Orthorhombic BaHfSe3 from first principles

The starting structure is a calculated one from the Alexandria database (agm002185338).

We optimised the atoms and lattice with plane-wave r2SCAN in VASP, keeping the symmetry. For comparison we relaxed it with the hybrid HSE06 (VASP) and PBEsol (VASP).

Computing times, on virtual CPUs of a shared Intel Xeon server
Method | k-points | One run
r2SCAN (VASP) | 5×5×5 | 1.8 min on 1 CPU
PBEsol (VASP) | 5×5×5 | 52 s on 1 CPU
TASK (VASP) | 5×5×5 | 92 s on 1 CPU
SCAN (VASP) | 5×5×5 | 2.8 min on 1 CPU
HSE06 (VASP) | 3×3×3 | 9.2 min on 2 CPUs
SCAN0 (VASP) | 3×3×3 | 6 min on 2 CPUs
RPA@r2SCAN (VASP) | n/a | 84 min on 16 CPUs
One run is the wall time to compute the 5-atom cell from scratch, at fixed geometry with those k-points, plus any analysis of its bands, orbitals and charges, which differs between methods. Semilocal runs correct the energies, forces and stresses of HSE06 (VASP) for a coarse k-mesh, and a single run's time leaves them out. The RPA's time for a cell covers about twenty starts of its program, on the primitive cell and several k-meshes, which count as one run.

A machine-learned potential finds that this structure, once disturbed, distorts and gains at least 38 meV per atom. Optical values are for the mean permittivity over polarisations, from direct transitions, broadened by 0.1 eV or more, and lack excitons, local fields and phonons. They have a k-mesh of their own (12×12×12), which can leave them a few per cent off. For HSE06 they come from its own bands, often on a coarser mesh. The onset of absorption is not the band gap. In tests on known crystals, it was typically 23% too low in PBEsol and 8% too low in r2SCAN, but 9% too high with the hybrid HSE06. The HSE06 k-mesh is coarse, which can put its gap about 0.05 eV off.

The crystal is orthorhombic (Amm2). Its primitive cell in extended XYZ format, in Å:
5
Lattice="5.211 0 0 0 3.6874 3.6893 0 -3.6874 3.6893" pbc="T T T"
Se 0 0 3.592
Se 2.606 1.866 5.466
Se 2.606 -1.866 5.466
Ba 0 0 7.355
Hf 2.606 0 3.697

Hf has 6 Se at 2.57 to 2.65 Å.

Property | Method and value
Band gap (eV) | r2SCAN gives 0.62, HSE06 gives 0.84, PBEsol gives 0.22
Formation energy (eV/atom) | r2SCAN gives −1.856, HSE06 gives −1.788, PBEsol gives −1.588
Volume per atom (Å³) | r2SCAN gives 28.36, HSE06 gives 28.16, PBEsol gives 27.60
Onset of strong absorption (10 per μm), in eV | r2SCAN gives 1.69, HSE06 gives 1.79, PBEsol gives 1.37
Reflectance at 589 nm (%) | r2SCAN gives 33.2, HSE06 gives 31.4, PBEsol gives 37.7
Refractive index at 589 nm | r2SCAN gives 3.49, HSE06 gives 3.37, PBEsol gives 3.72

In r2SCAN the gap is indirect; the valence edge is mainly Se p; the conduction edge is mainly Hf d. SCAN0 typically makes a semiconductor's gap 0.7 eV too wide. The hybrid SCAN0 in the program VASP disagrees on the band gap, giving 1.77 eV. TASK in the program VASP disagrees on the band gap, giving 1.14 eV.

At 0 K, PBEsol finds it unstable against strain. The RPA's numerical error is about 5 meV per atom in a crystal with a clear gap and 15 in one without, or at times three times that, so it doesn't resolve smaller differences. In RPA@r2SCAN (VASP), at the r2SCAN geometry, this crystal's formation energy from the elements is −1.787 eV/atom.